Ba2Ag2Sn (C2/c)

The starting structure is a calculated one from the Alexandria database (agm005834292).

How was it computed?
Our DFT code relaxed the cell in r2SCAN, with our DFT code's soft PAW datasets, plane waves to 500 eV, Gaussian smearing of 0.02 eV. A copy was also relaxed with PBEsol (our DFT code) and the machine-learned potential PET-MAD-S 1.6.

Computing times, on virtual CPUs of a shared AMD EPYC server
Method | k-points | One run
r2SCAN (our DFT code) | 5×5×3 | 88 s on 1 CPU
r2SCAN (VASP) | 5×5×3 | not given
PBEsol (our DFT code) | 5×5×3 | 56 s on 1 CPU
r2SCAN+D3(BJ) (our DFT code) | 5×5×3 | 45 s on 1 CPU
HSE06 (our DFT code) | 3×3×2 | 72 s on 2 CPUs
HSEsol (our DFT code) | 3×3×2 | 48 s on 2 CPUs
HSE06 (VASP) | 3×3×2 | not given
PET-MAD-S 1.6 | n/a | under 1 s on 1 CPU
One run is the wall time to compute the 10-atom cell from scratch, at fixed geometry with those k-points, plus any analysis of its bands, orbitals and charges, which differs between methods.

Where are the atoms?
The crystal is monoclinic (C2/c). Its primitive cell in JSON:
{"lattice_angstrom": [[5.4661, -3.1744, -0.0134], [5.4661, 3.1744, -0.0134], [-2.3615, 0.0, 8.9193]], "species": ["Ag", "Ag", "Ag", "Ag", "Sn", "Sn", "Ba", "Ba", "Ba", "Ba"], "fractional": [[0.7704, 0.5035, 0.4939], [0.2296, 0.4965, 0.5061], [0.4965, 0.2296, 0.0061], [0.5035, 0.7704, 0.9939], [0.3408, 0.6592, 0.25], [0.6592, 0.3408, 0.75], [0.0019, 0.2963, 0.1501], [0.9981, 0.7037, 0.8499], [0.7037, 0.9981, 0.3499], [0.2963, 0.0019, 0.6501]]}

What does the calculation predict?
Property | r2SCAN | PBEsol | PET-MAD-S 1.6
Formation energy (eV/atom) | −0.490 | −0.456 | −0.512
Volume per atom (Å³) | 30.93 | 29.41 | 30.93
Bulk modulus (GPa) | n/a | 40 | 36
Shear modulus (GPa) | n/a | 18 | 16
Debye temperature from elasticity (K) | n/a | 172 | 164
Highest TO phonon at Γ (cm⁻¹) | n/a | 123 | 115

It has no band gap in r2SCAN.

What is known of its stability?
At 0 K, PBEsol finds no imaginary vibration at the zone centre.